Relaxed structures from a DFT study of interstitial Cr in BN (P63/mmc)

They can include metastable forms and reference structures, such as a clean host or a free molecule. Learned potentials proposed many of the starting structures, and made any amorphous part.

A periodic cell (B100CrN100), relaxed in r2SCAN+rVV10:
201
Lattice="12.5026 0 0 6.2513 10.8276 0 0 0 13.0573" pbc="T T T"
N 3.75 0.722 1.621
N 6.252 0.72 1.624
N 8.754 0.721 1.623
B 2.506 1.447 1.625
B 5.002 1.443 1.619
B 7.501 1.443 1.62
B 9.998 1.446 1.627
N 2.5 2.887 1.621
N 5.001 2.887 1.617
N 7.503 2.887 1.617
N 10.004 2.886 1.621
B 3.751 3.61 1.619
B 6.252 3.609 1.617
B 8.752 3.611 1.619
B 11.254 3.617 1.642
B 13.751 3.616 1.643
N 3.749 5.054 1.624
N 6.252 5.054 1.617
N 8.754 5.054 1.623
N 11.253 5.057 1.637
N 13.754 5.056 1.637
B 5 5.774 1.619
B 7.503 5.774 1.619
B 10.005 5.777 1.631
B 12.504 5.777 1.639
B 15.001 5.777 1.632
N 5.002 7.22 1.623
N 7.501 7.22 1.621
N 10.006 7.217 1.637
N 12.504 7.218 1.639
N 15.001 7.216 1.639
B 6.251 7.935 1.626
B 8.759 7.938 1.642
B 11.255 7.939 1.639
B 13.752 7.939 1.64
B 16.247 7.939 1.645
N 11.256 9.383 1.638
N 13.75 9.382 1.639
B 10.008 10.101 1.643
B 12.503 10.103 1.632
B 14.998 10.1 1.645
N 1.246 0.719 1.679
N 11.258 0.719 1.68
B 12.503 1.47 1.66
N 12.502 2.91 1.668
N 6.252 9.39 1.679
N 8.773 9.372 1.668
N 16.234 9.373 1.671
B 7.525 10.092 1.659
B 17.482 10.093 1.662
B 1.25 0.722 4.906
B 3.751 0.722 4.899
B 6.251 0.722 4.898
B 8.752 0.722 4.9
B 11.253 0.722 4.906
N 2.5 1.444 4.898
N 5.001 1.444 4.897
N 7.502 1.444 4.897
N 10.002 1.444 4.898
N 12.503 1.443 4.909
B 2.5 2.888 4.899
B 5.001 2.887 4.896
B 7.502 2.887 4.896
B 10.003 2.888 4.899
B 12.503 2.887 4.903
N 3.751 3.609 4.897
N 6.251 3.609 4.895
N 8.752 3.609 4.897
N 11.252 3.609 4.902
N 13.753 3.609 4.902
B 3.751 5.053 4.898
B 6.251 5.053 4.896
B 8.752 5.053 4.898
B 11.252 5.053 4.9
B 13.753 5.053 4.901
N 5.001 5.775 4.897
N 7.501 5.775 4.897
N 10.002 5.775 4.9
N 12.503 5.774 4.901
N 15.003 5.775 4.9
B 5.001 7.219 4.9
B 7.502 7.219 4.899
B 10.002 7.219 4.901
B 12.503 7.218 4.901
B 15.003 7.219 4.901
N 6.251 7.94 4.898
N 8.752 7.94 4.902
N 11.252 7.94 4.901
N 13.753 7.94 4.901
N 16.254 7.94 4.902
B 6.252 9.385 4.906
B 8.751 9.384 4.903
B 11.252 9.384 4.901
B 13.753 9.384 4.901
B 16.254 9.384 4.904
N 7.501 10.106 4.909
N 10.002 10.106 4.902
N 12.503 10.106 4.9
N 15.003 10.106 4.902
N 17.504 10.106 4.909
N 1.25 0.722 8.146
N 11.253 0.722 8.146
B 12.502 1.443 8.149
N 6.251 9.384 8.146
B 7.501 10.106 8.149
B 17.504 10.106 8.149
N 3.75 0.722 8.154
N 6.251 0.722 8.156
N 8.752 0.722 8.154
B 2.5 1.443 8.152
B 5.001 1.444 8.155
B 7.501 1.444 8.155
B 10.003 1.443 8.152
N 2.5 2.887 8.154
N 5.001 2.887 8.155
N 7.502 2.887 8.155
N 10.002 2.887 8.154
N 12.502 2.887 8.158
B 3.75 3.609 8.155
B 6.251 3.609 8.155
B 8.752 3.609 8.155
B 11.252 3.609 8.156
B 13.753 3.609 8.156
N 3.751 5.053 8.156
N 6.251 5.053 8.155
N 8.752 5.053 8.156
N 11.252 5.053 8.159
N 13.753 5.053 8.159
B 5.001 5.775 8.155
B 7.501 5.775 8.155
B 10.002 5.775 8.158
B 12.502 5.774 8.159
B 15.003 5.775 8.158
N 5.001 7.219 8.154
N 7.501 7.219 8.154
N 10.002 7.218 8.159
N 12.502 7.218 8.16
N 15.003 7.218 8.159
B 6.251 7.941 8.152
B 8.751 7.94 8.156
B 11.252 7.94 8.159
B 13.753 7.94 8.159
B 16.253 7.94 8.156
N 8.751 9.384 8.158
N 11.252 9.384 8.158
N 13.753 9.384 8.158
N 16.253 9.384 8.158
B 10.002 10.106 8.156
B 12.502 10.106 8.158
B 15.003 10.106 8.156
B 1.272 0.736 11.394
B 3.756 0.727 11.412
B 6.251 0.725 11.424
B 8.746 0.727 11.412
B 11.228 0.735 11.394
N 5.004 1.446 11.417
N 7.498 1.445 11.418
N 12.501 1.438 11.375
N 2.52 1.454 11.386
N 9.981 1.456 11.385
B 2.507 2.889 11.412
B 5.002 2.889 11.416
B 7.498 2.888 11.416
B 9.994 2.89 11.412
B 12.503 2.893 11.429
N 3.752 3.611 11.418
N 6.25 3.609 11.416
N 8.748 3.611 11.418
N 11.253 3.608 11.434
N 13.752 3.608 11.433
B 3.753 5.051 11.424
B 6.25 5.051 11.416
B 8.748 5.051 11.424
B 11.251 5.053 11.437
B 13.753 5.054 11.437
N 4.999 5.772 11.418
N 7.501 5.771 11.418
N 10 5.773 11.432
N 12.502 5.774 11.439
N 15.004 5.774 11.432
B 5.002 7.212 11.412
B 7.499 7.211 11.413
B 10.002 7.217 11.437
B 12.501 7.219 11.439
B 15.003 7.218 11.437
N 6.25 7.917 11.386
N 8.751 7.941 11.434
N 11.25 7.941 11.439
N 13.753 7.94 11.439
N 16.254 7.942 11.434
B 6.251 9.358 11.394
B 8.755 9.381 11.429
B 11.252 9.385 11.436
B 13.751 9.384 11.437
B 16.248 9.382 11.429
N 7.496 10.11 11.375
N 9.999 10.106 11.433
N 12.502 10.108 11.432
N 15.004 10.106 11.433
N 17.509 10.109 11.375
Cr -0.001 0 13.056

A periodic cell (B100CrN100, charge -1, net moment 3 μB), relaxed in r2SCAN+rVV10 with forces of up to 0.12 eV/Å left:
201
Lattice="12.5026 0 0 6.2513 10.8276 0 0 0 13.0573" pbc="T T T"
N 1.253 0.721 1.644
N 3.754 0.721 1.642
N 6.255 0.72 1.639
N 8.755 0.72 1.637
N 11.255 0.72 1.641
B 2.503 1.444 1.647
B 5.004 1.443 1.645
B 7.505 1.442 1.639
B 10.005 1.442 1.639
B 12.505 1.443 1.647
N 7.505 2.885 1.645
N 10.005 2.885 1.643
B 8.755 3.607 1.642
B 11.255 3.607 1.647
N 8.755 5.051 1.641
N 11.255 5.051 1.645
B 7.504 5.773 1.644
B 10.006 5.773 1.638
B 12.507 5.772 1.646
N 7.504 7.217 1.64
N 10.005 7.217 1.633
N 12.506 7.217 1.641
B 6.253 7.939 1.642
B 8.755 7.939 1.633
B 11.256 7.939 1.633
B 13.756 7.938 1.642
B 16.256 7.939 1.648
N 6.254 9.383 1.638
N 8.755 9.383 1.633
N 11.256 9.383 1.631
N 13.756 9.383 1.637
N 16.256 9.383 1.642
B 7.504 10.105 1.637
B 10.005 10.105 1.634
B 12.506 10.104 1.634
B 15.006 10.104 1.637
B 17.506 10.105 1.639
N 2.503 2.886 1.66
N 5.005 2.885 1.658
N 12.504 2.885 1.657
B 3.753 3.608 1.658
B 6.254 3.607 1.653
B 13.756 3.608 1.655
N 3.754 5.051 1.665
N 6.255 5.051 1.656
N 13.756 5.051 1.659
B 5.003 5.772 1.657
B 15.006 5.772 1.656
N 5.004 7.217 1.653
N 15.006 7.218 1.652
B 1.25 0.723 4.882
B 3.749 0.723 4.881
B 6.249 0.723 4.893
B 8.75 0.723 4.898
B 11.252 0.723 4.893
N 2.499 1.443 4.872
N 4.999 1.444 4.885
N 7.5 1.445 4.897
N 10.001 1.445 4.897
N 12.501 1.444 4.884
B 2.499 2.889 4.874
B 4.998 2.889 4.884
B 7.499 2.889 4.897
B 10.001 2.889 4.895
B 12.502 2.889 4.88
N 3.749 3.61 4.873
N 6.25 3.611 4.89
N 8.75 3.611 4.898
N 11.251 3.611 4.885
N 13.751 3.61 4.869
B 3.748 5.053 4.877
B 6.249 5.054 4.891
B 8.75 5.054 4.896
B 11.251 5.054 4.883
B 13.752 5.054 4.873
N 5 5.776 4.882
N 7.5 5.776 4.895
N 10 5.776 4.891
N 12.5 5.776 4.871
N 15.001 5.776 4.87
B 5 7.219 4.888
B 7.5 7.219 4.895
B 10.001 7.22 4.891
B 12.501 7.219 4.879
B 15.001 7.218 4.88
N 6.25 7.941 4.893
N 8.75 7.941 4.894
N 11.25 7.941 4.886
N 13.751 7.941 4.879
N 16.252 7.941 4.885
B 6.25 9.384 4.893
B 8.75 9.385 4.891
B 11.25 9.385 4.889
B 13.751 9.384 4.89
B 16.252 9.384 4.893
N 7.5 10.106 4.889
N 10 10.106 4.887
N 12.501 10.106 4.891
N 15.002 10.106 4.894
N 17.502 10.106 4.895
N 2.483 2.874 7.953
B 13.734 3.609 8.022
N 3.749 5.06 7.956
N 13.729 5.058 7.958
N 1.237 0.723 8.118
N 3.745 0.724 8.114
N 6.249 0.725 8.145
B 2.489 1.444 8.063
B 4.999 1.448 8.119
B 12.489 1.448 8.124
N 5.012 2.88 8.087
N 12.481 2.885 8.089
B 3.751 3.606 8.076
B 6.246 3.606 8.128
B 11.241 3.611 8.127
N 6.244 5.054 8.137
N 11.239 5.056 8.126
B 4.994 5.78 8.086
B 12.49 5.779 8.074
B 14.994 5.8 8.078
N 4.989 7.225 8.126
N 12.495 7.226 8.113
N 14.994 7.255 8.056
B 11.246 7.943 8.148
B 13.748 7.955 8.104
B 16.239 7.956 8.11
N 13.744 9.399 8.136
N 16.246 9.399 8.139
B 9.994 10.112 8.147
B 12.495 10.112 8.148
B 14.995 10.115 8.146
N 8.744 0.729 8.156
N 11.24 0.728 8.152
B 7.495 1.448 8.153
B 9.991 1.449 8.157
N 7.5 2.89 8.153
N 9.992 2.891 8.155
B 8.744 3.613 8.162
N 8.743 5.057 8.169
B 7.49 5.776 8.162
B 9.993 5.779 8.158
N 7.491 7.221 8.169
N 9.992 7.224 8.16
B 6.238 7.943 8.157
B 8.741 7.945 8.167
N 6.24 9.387 8.163
N 8.742 9.389 8.156
N 11.244 9.388 8.154
B 7.49 10.11 8.151
B 17.495 10.114 8.155
Cr 2.65 4.494 9.799
B 6.262 0.716 11.427
B 8.765 0.713 11.422
B 11.266 0.714 11.435
N 7.514 1.436 11.426
N 10.014 1.435 11.43
B 7.51 2.882 11.44
B 10.014 2.882 11.438
N 8.762 3.603 11.432
B 8.767 5.048 11.439
N 10.012 5.771 11.438
B 7.519 7.215 11.447
B 10.015 7.213 11.431
N 8.767 7.935 11.431
N 11.261 7.937 11.43
B 6.267 9.378 11.435
B 8.766 9.376 11.429
B 11.264 9.377 11.421
B 13.764 9.374 11.425
B 16.267 9.373 11.437
N 7.517 10.095 11.433
N 10.015 10.095 11.428
N 12.515 10.099 11.416
N 15.015 10.096 11.423
N 17.517 10.098 11.428
B 1.264 0.711 11.458
B 3.761 0.711 11.453
N 2.512 1.421 11.487
N 5.013 1.434 11.454
N 12.514 1.433 11.464
B 2.514 2.87 11.55
B 5.014 2.879 11.508
B 12.512 2.879 11.518
N 6.265 3.605 11.477
N 11.259 3.603 11.467
B 13.755 5.05 11.528
B 3.786 5.06 11.52
B 6.273 5.056 11.495
B 11.263 5.05 11.462
N 7.525 5.773 11.458
N 12.498 5.778 11.49
B 5.027 7.213 11.493
B 12.51 7.212 11.454
B 15.016 7.212 11.506
N 6.273 7.94 11.457
N 13.764 7.933 11.453
N 16.269 7.933 11.475
N 3.768 3.593 11.629
N 13.752 3.59 11.63
N 5.046 5.786 11.556
N 15.011 5.775 11.637

A periodic cell (B100CrN100, charge +1, net moment 5 μB), relaxed in r2SCAN+rVV10:
201
Lattice="12.5026 0 0 6.2513 10.8276 0 0 0 13.0573" pbc="T T T"
N 3.748 0.716 1.637
B 2.498 1.438 1.643
B 4.997 1.438 1.65
N 2.498 2.881 1.637
N 4.998 2.881 1.64
B 3.748 3.603 1.637
B 13.751 3.603 1.647
N 3.748 5.047 1.638
N 6.248 5.047 1.64
N 8.749 5.047 1.649
N 11.25 5.047 1.648
N 13.75 5.047 1.643
B 4.998 5.768 1.646
B 7.498 5.768 1.643
B 9.999 5.768 1.645
B 12.5 5.768 1.648
N 7.498 7.212 1.639
N 9.999 7.212 1.635
B 8.749 7.934 1.638
B 11.249 7.934 1.645
N 8.749 9.378 1.637
N 11.249 9.378 1.646
B 9.999 10.1 1.641
N 1.248 0.716 1.656
N 6.248 0.716 1.669
N 8.749 0.716 1.703
N 11.25 0.716 1.697
B 7.496 1.439 1.689
B 10 1.439 1.704
B 12.502 1.439 1.676
N 7.498 2.882 1.672
N 9.999 2.882 1.685
N 12.5 2.882 1.661
B 6.247 3.603 1.651
B 8.748 3.604 1.672
B 11.25 3.604 1.668
B 15 5.767 1.65
N 4.998 7.212 1.66
N 12.499 7.212 1.651
N 15 7.212 1.668
B 6.249 7.933 1.66
B 13.749 7.932 1.672
B 16.251 7.931 1.681
N 6.249 9.378 1.671
N 13.75 9.378 1.684
N 16.251 9.378 1.697
B 7.5 10.1 1.658
B 12.498 10.1 1.669
B 14.999 10.099 1.706
B 17.503 10.099 1.698
B 6.253 0.731 4.846
B 8.754 0.733 4.824
B 11.257 0.732 4.835
N 7.504 1.453 4.845
N 10.005 1.453 4.838
B 15.005 7.226 4.84
N 13.755 7.949 4.834
N 16.256 7.949 4.838
B 6.257 9.392 4.85
B 13.753 9.391 4.824
B 16.258 9.391 4.82
N 12.505 10.115 4.838
N 15.006 10.114 4.826
N 17.507 10.114 4.835
B 1.254 0.731 4.865
B 3.754 0.731 4.872
N 2.504 1.453 4.879
N 5.004 1.453 4.87
N 12.506 1.453 4.857
B 2.504 2.897 4.879
B 5.004 2.897 4.876
B 7.504 2.898 4.86
B 10.005 2.899 4.852
B 12.506 2.897 4.865
N 3.754 3.618 4.883
N 6.254 3.619 4.878
N 8.755 3.619 4.867
N 11.255 3.619 4.867
N 13.756 3.618 4.878
B 3.754 5.062 4.872
B 6.255 5.062 4.878
B 8.755 5.063 4.877
B 11.255 5.063 4.872
B 13.755 5.062 4.869
N 5.004 5.784 4.874
N 7.505 5.784 4.883
N 10.005 5.784 4.88
N 12.505 5.784 4.869
N 15.006 5.784 4.864
B 5.005 7.226 4.855
B 7.505 7.227 4.875
B 10.005 7.228 4.876
B 12.504 7.227 4.853
N 6.255 7.949 4.863
N 8.755 7.949 4.88
N 11.255 7.949 4.864
B 8.755 9.393 4.872
B 11.254 9.393 4.856
N 7.505 10.115 4.866
N 10.005 10.115 4.872
B 14.971 10.082 7.746
N 8.751 0.715 7.86
N 11.255 0.719 7.934
B 10.01 1.46 7.893
N 13.735 9.369 7.864
N 16.25 9.38 7.864
B 17.524 10.097 7.898
N 6.25 0.715 8.036
B 7.486 1.446 7.986
N 10.001 2.885 8.024
N 15 7.214 8.035
B 13.743 7.924 7.99
B 16.251 7.919 7.989
N 6.252 9.377 8.029
B 12.488 10.098 7.99
N 1.25 0.717 8.11
N 3.75 0.717 8.141
B 2.501 1.44 8.141
B 4.997 1.44 8.114
B 12.512 1.445 8.053
N 5 2.881 8.146
N 7.5 2.879 8.082
N 12.502 2.882 8.107
B 6.247 3.604 8.134
B 8.748 3.608 8.079
B 11.255 3.608 8.09
B 13.754 3.605 8.138
N 3.749 5.048 8.144
N 8.749 5.046 8.14
N 11.251 5.047 8.138
N 13.752 5.048 8.138
B 4.998 5.767 8.133
B 7.498 5.768 8.149
B 10 5.769 8.141
B 12.501 5.768 8.129
B 15.001 5.766 8.112
N 4.997 7.215 8.084
N 7.498 7.213 8.142
N 9.999 7.212 8.146
N 12.499 7.211 8.094
B 6.251 7.931 8.083
B 8.749 7.934 8.143
B 11.248 7.933 8.109
N 8.749 9.379 8.141
N 11.249 9.378 8.096
B 7.505 10.101 8.094
B 9.999 10.101 8.131
N 2.5 2.882 8.152
B 3.749 3.604 8.154
N 6.248 5.047 8.155
Cr 15.788 10.593 9.785
B 3.752 0.731 11.433
N 2.502 1.452 11.43
B 2.502 2.897 11.431
B 5.002 2.898 11.443
N 3.752 3.618 11.421
N 6.253 3.619 11.449
N 13.754 3.619 11.438
B 3.752 5.061 11.444
B 6.254 5.063 11.435
B 8.754 5.065 11.447
B 11.254 5.065 11.446
B 13.754 5.062 11.443
N 5.003 5.783 11.446
N 7.504 5.784 11.426
N 10.004 5.785 11.429
N 12.504 5.785 11.438
B 7.506 7.227 11.438
B 10.004 7.228 11.422
N 8.754 7.95 11.419
N 11.255 7.95 11.436
B 8.756 9.392 11.432
N 10.005 10.115 11.425
B 1.256 0.731 11.483
B 6.245 0.734 11.55
N 5.003 1.453 11.456
N 12.507 1.455 11.546
B 7.499 2.906 11.532
B 12.506 2.901 11.492
N 8.753 3.619 11.505
N 11.254 3.62 11.487
N 15.004 5.784 11.46
B 5.008 7.22 11.523
B 12.502 7.227 11.466
B 15.003 7.22 11.55
N 6.253 7.95 11.491
N 13.756 7.95 11.54
B 6.265 9.388 11.549
B 11.252 9.392 11.459
N 7.504 10.115 11.472
N 12.505 10.116 11.536
N 7.494 1.461 11.637
B 10.005 2.911 11.563
N 16.257 7.938 11.627
B 13.738 9.384 11.622
B 11.272 0.742 11.677
N 10.008 1.459 11.692
N 17.512 10.116 11.681
B 8.737 0.757 11.764
B 16.269 9.367 11.755
N 15.005 10.115 11.76

A periodic cell (B100CrN100, charge +3, net moment 3 μB), relaxed in r2SCAN+rVV10:
201
Lattice="12.5026 0 0 6.2513 10.8276 0 0 0 13.0573" pbc="T T T"
Cr 0 0 0
N 1.234 0.712 1.631
N 3.751 0.722 1.633
N 6.252 0.722 1.631
N 8.753 0.722 1.634
N 11.271 0.711 1.631
B 5.01 1.449 1.63
B 7.494 1.449 1.631
B 2.533 1.461 1.628
B 9.971 1.461 1.628
N 2.501 2.886 1.633
N 5.002 2.887 1.611
N 7.502 2.887 1.611
N 10.003 2.886 1.633
B 3.761 3.613 1.63
B 6.252 3.608 1.614
B 8.743 3.613 1.63
N 3.752 5.052 1.631
N 6.252 5.052 1.61
N 8.752 5.052 1.631
B 5.003 5.764 1.63
B 7.501 5.764 1.629
N 5.003 7.218 1.634
N 7.502 7.218 1.632
B 6.252 7.903 1.627
N 6.252 9.404 1.629
B 11.243 3.624 1.699
B 13.764 3.624 1.699
N 11.252 5.053 1.662
N 13.755 5.053 1.662
B 10 5.773 1.653
B 12.503 5.777 1.674
B 15.006 5.773 1.653
N 10.003 7.216 1.661
N 12.503 7.218 1.663
N 15.004 7.216 1.662
B 8.76 7.923 1.698
B 11.255 7.938 1.673
B 13.751 7.938 1.674
B 16.246 7.923 1.7
N 11.254 9.385 1.661
N 13.752 9.384 1.663
B 10.021 10.107 1.699
B 12.503 10.108 1.653
B 14.986 10.107 1.701
B 12.503 1.496 1.827
N 12.504 2.899 1.768
N 8.763 9.377 1.767
N 16.243 9.377 1.77
B 7.548 10.079 1.826
B 17.459 10.079 1.827
B 1.254 0.724 4.897
B 3.754 0.722 4.906
B 6.251 0.721 4.905
B 8.749 0.722 4.905
B 11.249 0.724 4.896
N 2.5 1.443 4.891
N 5.001 1.443 4.896
N 7.502 1.443 4.896
N 10.003 1.443 4.89
N 12.503 1.444 4.871
B 2.502 2.89 4.906
B 5.002 2.888 4.9
B 7.501 2.888 4.9
B 10.001 2.89 4.905
B 12.503 2.893 4.905
N 3.75 3.609 4.896
N 6.251 3.609 4.891
N 8.752 3.609 4.896
N 11.252 3.61 4.902
N 13.753 3.61 4.903
B 3.751 5.053 4.905
B 6.252 5.052 4.9
B 8.752 5.053 4.905
B 11.253 5.055 4.912
B 13.753 5.055 4.913
N 5.001 5.775 4.896
N 7.502 5.775 4.896
N 10.002 5.775 4.904
N 12.503 5.775 4.907
N 15.003 5.775 4.905
B 5 7.216 4.905
B 7.503 7.216 4.905
B 10.005 7.217 4.912
B 12.503 7.218 4.913
B 15.001 7.217 4.912
N 6.251 7.941 4.89
N 8.752 7.94 4.902
N 11.253 7.94 4.907
N 13.753 7.94 4.907
N 16.253 7.94 4.902
B 6.252 9.38 4.896
B 8.757 9.381 4.905
B 11.255 9.382 4.912
B 13.751 9.382 4.912
B 16.248 9.381 4.904
N 7.502 10.105 4.87
N 10.002 10.105 4.902
N 12.503 10.105 4.905
N 15.003 10.105 4.902
N 17.504 10.105 4.87
B 5.003 1.445 8.145
B 7.499 1.445 8.145
N 7.501 2.888 8.15
B 3.753 3.61 8.145
B 6.251 3.609 8.144
B 8.749 3.61 8.145
N 6.251 5.053 8.15
B 5.001 5.772 8.144
B 7.501 5.772 8.145
N 1.25 0.722 8.187
N 3.751 0.722 8.155
N 6.251 0.722 8.152
N 8.751 0.722 8.155
N 11.252 0.722 8.187
B 2.505 1.447 8.153
B 9.997 1.447 8.152
B 12.502 1.447 8.161
N 2.501 2.888 8.156
N 5.001 2.888 8.15
N 10.002 2.888 8.155
N 12.502 2.887 8.167
B 11.25 3.612 8.152
B 13.754 3.612 8.152
N 3.751 5.053 8.152
N 8.752 5.053 8.153
N 11.252 5.053 8.161
N 13.753 5.053 8.161
B 10.001 5.774 8.152
B 12.502 5.775 8.158
B 15.003 5.774 8.152
N 5.001 7.218 8.154
N 7.501 7.218 8.155
N 10.002 7.218 8.161
N 12.502 7.218 8.166
N 15.003 7.218 8.161
B 6.251 7.934 8.152
B 8.753 7.938 8.152
B 11.253 7.94 8.157
B 13.752 7.94 8.157
B 16.252 7.938 8.151
N 6.251 9.384 8.186
N 8.751 9.384 8.167
N 11.252 9.384 8.161
N 13.753 9.384 8.161
N 16.254 9.384 8.166
B 7.505 10.104 8.161
B 10.005 10.106 8.152
B 12.502 10.106 8.152
B 15 10.106 8.151
B 17.5 10.104 8.16
B 1.296 0.749 11.23
B 11.205 0.749 11.231
B 6.251 9.331 11.23
N 2.511 1.45 11.287
N 9.99 1.45 11.29
N 6.251 7.928 11.289
B 3.768 0.721 11.356
B 6.251 0.719 11.404
B 8.733 0.721 11.358
N 5.002 1.443 11.395
N 7.5 1.443 11.396
N 12.502 1.423 11.427
B 2.507 2.904 11.357
B 5.003 2.889 11.383
B 7.498 2.889 11.384
B 9.994 2.904 11.359
B 12.502 2.924 11.43
N 3.75 3.611 11.395
N 6.251 3.609 11.394
N 8.751 3.611 11.396
N 11.252 3.609 11.425
N 13.751 3.609 11.423
B 3.748 5.054 11.404
B 6.251 5.05 11.383
B 8.754 5.054 11.404
B 11.253 5.064 11.428
B 13.751 5.064 11.427
N 4.999 5.774 11.395
N 7.502 5.774 11.395
N 10.002 5.775 11.426
N 12.502 5.776 11.447
N 15.002 5.775 11.426
B 4.99 7.204 11.358
B 7.511 7.203 11.358
B 10.011 7.214 11.427
B 12.502 7.219 11.443
B 14.993 7.214 11.427
N 8.751 7.941 11.425
N 11.252 7.94 11.446
N 13.752 7.94 11.447
N 16.253 7.941 11.424
B 8.783 9.366 11.429
B 11.26 9.378 11.427
B 13.744 9.378 11.427
B 16.221 9.366 11.429
N 7.483 10.116 11.426
N 10.001 10.106 11.423
N 12.502 10.105 11.426
N 15.003 10.105 11.424
N 17.521 10.116 11.426

A periodic cell (B48CrN48, charge +1, net moment 5 μB), relaxed in r2SCAN+rVV10 with forces of up to 0.11 eV/Å left:
97
Lattice="3.7508 -6.4965 6.5286 -7.5016 0 6.5286 -5.001 -8.662 0" pbc="T T T"
B -1.25 -5.034 1.675
N -3.751 -3.587 1.711
N -1.252 -3.59 1.692
B -2.501 -2.87 1.717
B 0 -2.879 1.72
B -2.488 -7.191 1.801
N -2.503 -5.754 1.76
B -3.747 -5.022 1.81
N -2.503 -1.424 1.761
B -3.737 -9.382 1.885
N -6.251 -7.92 1.936
N -3.753 -7.921 1.937
N -5.002 -5.734 1.936
N 0 -1.431 1.854
B -1.263 -0.72 1.893
B -5.001 -7.163 2.054
N 1.225 -5.04 4.702
B -3.77 -12.259 4.807
N -2.513 -11.544 4.818
B -8.755 -7.933 4.844
N -0.013 -7.211 4.84
B -0.023 -5.768 4.818
B -5.004 -1.442 4.807
N -5.012 -11.541 4.915
B -7.513 -10.099 4.942
B -2.512 -10.098 4.912
N -8.764 -9.375 4.872
N -1.262 -9.378 4.91
B -1.263 -7.934 4.918
N -7.513 -7.208 4.936
B -7.513 -5.764 4.923
N -1.263 -5.045 4.911
B -6.261 -3.602 4.88
B -3.761 -3.601 4.944
B -1.263 -3.601 4.928
N -5.012 -2.878 4.888
N -2.512 -2.879 4.948
B -5.012 -10.098 4.965
N -6.263 -9.376 4.975
N -3.76 -9.377 4.968
B -6.264 -7.933 4.982
B -3.76 -7.933 4.99
N -5.012 -7.21 4.991
N -2.511 -7.211 4.966
B -5.013 -5.764 4.983
B -2.513 -5.767 4.96
N -6.264 -5.041 4.951
N -3.763 -5.044 4.976
Cr -1.273 -14.619 6.543
N -6.251 -12.25 8.126
B -7.502 -11.528 8.118
N -7.504 -10.085 8.139
N -5.002 -10.085 8.136
B -6.253 -9.363 8.121
B -3.752 -9.363 8.138
N -6.255 -7.92 8.107
N -3.751 -7.92 8.095
N -1.248 -7.919 8.145
B -7.503 -7.198 8.145
B -5.003 -7.2 8.085
B -2.5 -7.198 8.1
N -7.505 -5.755 8.14
N -5.003 -5.755 8.084
N -2.499 -5.754 8.088
B -6.254 -5.034 8.116
B -3.751 -5.032 8.08
B -1.249 -5.03 8.127
N -3.752 -3.589 8.109
B -5.003 -11.526 8.17
N -2.501 -10.083 8.203
B -8.749 -9.364 8.209
B -1.25 -9.361 8.197
N -8.757 -7.92 8.217
B -0.003 -7.197 8.211
N 0.004 -5.753 8.199
N -6.253 -3.589 8.164
B -5.001 -2.871 8.174
B -3.764 -13.685 8.317
N -3.75 -12.249 8.27
B -2.506 -11.516 8.322
N -10.001 -10.088 8.267
B -7.484 -14.427 11.11
N -8.765 -13.707 11.097
B -5.045 -5.766 11.1
N -6.252 -13.704 11.246
B -8.765 -12.246 11.248
B -3.762 -7.952 11.188
N -5.017 -7.217 11.165
N -2.508 -7.216 11.18
B -6.259 -12.259 11.317
N -7.514 -11.543 11.322
N -3.763 -9.378 11.326
B -6.274 -7.939 11.299
N -5.014 -11.541 11.402
B -7.516 -10.097 11.386
B -5.016 -10.1 11.365
N -6.264 -9.377 11.365

A periodic cell (B48CrN48, charge +3, net moment 3 μB), relaxed in HSE06:
97
Lattice="3.7508 -6.4965 6.5286 -7.5016 0 6.5286 -5.001 -8.662 0" pbc="T T T"
N -6.232 -7.95 1.598
N -3.769 -7.951 1.601
B -2.468 -7.202 1.602
N -2.501 -5.777 1.62
B -1.243 -5.057 1.609
N -1.248 -3.607 1.62
B 0.002 -2.921 1.599
N 0.001 -1.421 1.599
N -5.001 -5.763 1.746
B -3.741 -5.042 1.685
N -3.749 -3.609 1.675
B -2.504 -2.9 1.685
N -2.511 -1.448 1.749
B -3.702 -9.41 1.791
B -5 -7.165 1.793
B -1.295 -0.747 1.792
B -8.734 -7.941 4.845
N 1.237 -5.044 4.782
B -6.242 -3.624 4.848
B -3.76 -12.254 4.855
N -2.5 -11.55 4.911
N -5.002 -11.545 4.876
B -7.497 -10.111 4.904
B -5.001 -10.103 4.894
B -2.502 -10.098 4.914
N -8.754 -9.383 4.906
N -6.252 -9.383 4.872
N -3.75 -9.382 4.88
N -1.252 -9.382 4.93
B -6.248 -7.94 4.884
B -3.751 -7.938 4.899
B -1.259 -7.94 4.917
N -7.499 -7.217 4.856
N -5.001 -7.217 4.87
N -2.502 -7.219 4.901
N 0.001 -7.217 4.909
B -7.501 -5.774 4.852
B -4.997 -5.773 4.89
B -2.504 -5.776 4.904
B -0.022 -5.774 4.854
N -6.252 -5.054 4.867
N -3.75 -5.052 4.907
N -1.254 -5.051 4.885
B -3.745 -3.614 4.915
B -1.253 -3.608 4.892
N -5.004 -2.884 4.911
N -2.502 -2.887 4.912
B -4.971 -1.461 4.928
Cr 3.75 -6.496 6.527
B -3.782 -13.695 8.126
N -6.251 -12.27 8.142
N -3.75 -12.273 8.143
B -5.008 -11.542 8.139
N -5.001 -10.104 8.147
B -6.249 -9.382 8.15
N -8.753 -7.939 8.145
B -7.493 -7.216 8.136
N -7.502 -5.774 8.124
N 0.001 -5.773 8.148
B -6.251 -5.059 8.139
B -1.257 -5.045 8.15
N -6.253 -3.607 8.143
B -7.5 -11.549 8.162
B -2.511 -11.534 8.205
N -7.499 -10.106 8.168
N -2.501 -10.103 8.187
B -8.732 -9.382 8.199
B -3.754 -9.383 8.164
B -1.253 -9.382 8.202
N -6.251 -7.939 8.153
N -3.754 -7.939 8.184
N -1.253 -7.939 8.198
B -5.003 -7.218 8.155
B -2.505 -7.218 8.17
B -0.017 -7.215 8.209
N -5.002 -5.773 8.174
N -2.501 -5.775 8.182
B -3.75 -5.053 8.159
N -3.751 -3.611 8.177
B -4.993 -2.902 8.198
N -9.99 -10.112 8.271
B -7.457 -14.409 11.262
N -6.242 -13.709 11.305
N -3.751 -9.394 11.307
B -3.753 -7.992 11.261
B -5.051 -5.746 11.263
B -6.249 -12.258 11.368
N -7.504 -11.549 11.434
N -5.005 -11.547 11.379
B -7.511 -10.099 11.444
B -5.012 -10.114 11.368
N -6.252 -9.381 11.433
N -8.754 -13.736 11.455
B -8.754 -12.236 11.455
B -6.285 -7.955 11.451
N -4.984 -7.205 11.452
N -2.521 -7.206 11.456
